Relaxed structures: Li4Cd2SnGeS8

In Li4Cd2SnGeS8 at 0.5 GPa, every Sn atom was replaced by Hf or Pb. Each began in the structure of Li4Cd2SnGeS8, and the atoms and the lattice relaxed at 0.5 GPa within its symmetry.

Li4Cd2HfGeS8 (Pm), at 0.5 GPa, relaxed in r2SCAN:
{"group": "Pm", "cell": {"a": 6.427, "b": 7.873, "c": 6.934, "beta": 90.21}, "sites": [["Cd", "1a", 0.1953, 0, 0.1472], ["Cd", "1b", 0.695, 0.5, 0.8405], ["Ge", "1a", 0.6953, 0, 0.8289], ["Hf", "1b", 0.1912, 0.5, 0.1728], ["Li", "2c", 0.1984, 0.2462, 0.6693], ["Li", "2c", 0.6921, 0.2403, 0.334], ["S", "1a", 0.3504, 0, 0.8145], ["S", "1a", 0.7989, 0, 0.1344], ["S", "1b", 0.2972, 0.5, 0.8426], ["S", "1b", 0.8203, 0.5, 0.1905], ["S", "2c", 0.3159, 0.2556, 0.3394], ["S", "2c", 0.8173, 0.2262, 0.6717]]}

Li4Cd2HfGeS8 (Pm), at 0.5 GPa, relaxed in PBEsol:
{"group": "Pm", "cell": {"a": 6.376, "b": 7.801, "c": 6.896, "beta": 90.24}, "sites": [["Cd", "1a", 0.195, 0, 0.1463], ["Cd", "1b", 0.6961, 0.5, 0.8416], ["Ge", "1a", 0.6952, 0, 0.8293], ["Hf", "1b", 0.1918, 0.5, 0.1722], ["Li", "2c", 0.1981, 0.2471, 0.6694], ["Li", "2c", 0.6921, 0.2403, 0.3339], ["S", "1a", 0.347, 0, 0.8142], ["S", "1a", 0.7997, 0, 0.1368], ["S", "1b", 0.299, 0.5, 0.8416], ["S", "1b", 0.8191, 0.5, 0.1905], ["S", "2c", 0.3161, 0.2543, 0.3403], ["S", "2c", 0.8179, 0.2284, 0.6702]]}

Li4Cd2PbGeS8 (Pm), at 0.5 GPa, relaxed in r2SCAN:
{"group": "Pm", "cell": {"a": 6.473, "b": 7.922, "c": 6.903, "beta": 90.56}, "sites": [["Cd", "1a", 0.1989, 0, 0.1487], ["Cd", "1b", 0.6903, 0.5, 0.8379], ["Ge", "1a", 0.697, 0, 0.8291], ["Li", "2c", 0.1925, 0.2421, 0.6716], ["Li", "2c", 0.696, 0.2381, 0.3327], ["Pb", "1b", 0.1887, 0.5, 0.1701], ["S", "1a", 0.3536, 0, 0.8145], ["S", "1a", 0.805, 0, 0.1351], ["S", "1b", 0.2969, 0.5, 0.8244], ["S", "1b", 0.8037, 0.5, 0.1915], ["S", "2c", 0.3233, 0.2489, 0.3471], ["S", "2c", 0.8167, 0.2256, 0.6729]]}

Li4Cd2PbGeS8 (Pm), at 0.5 GPa, relaxed in PBEsol:
{"group": "Pm", "cell": {"a": 6.43, "b": 7.862, "c": 6.849, "beta": 90.62}, "sites": [["Cd", "1a", 0.2001, 0, 0.1494], ["Cd", "1b", 0.6896, 0.5, 0.8383], ["Ge", "1a", 0.6972, 0, 0.8292], ["Li", "2c", 0.1909, 0.2422, 0.6724], ["Li", "2c", 0.6965, 0.2379, 0.3317], ["Pb", "1b", 0.189, 0.5, 0.1694], ["S", "1a", 0.3509, 0, 0.8145], ["S", "1a", 0.8074, 0, 0.1375], ["S", "1b", 0.2978, 0.5, 0.8215], ["S", "1b", 0.8015, 0.5, 0.1913], ["S", "2c", 0.3247, 0.2477, 0.3491], ["S", "2c", 0.8167, 0.2279, 0.6712]]}
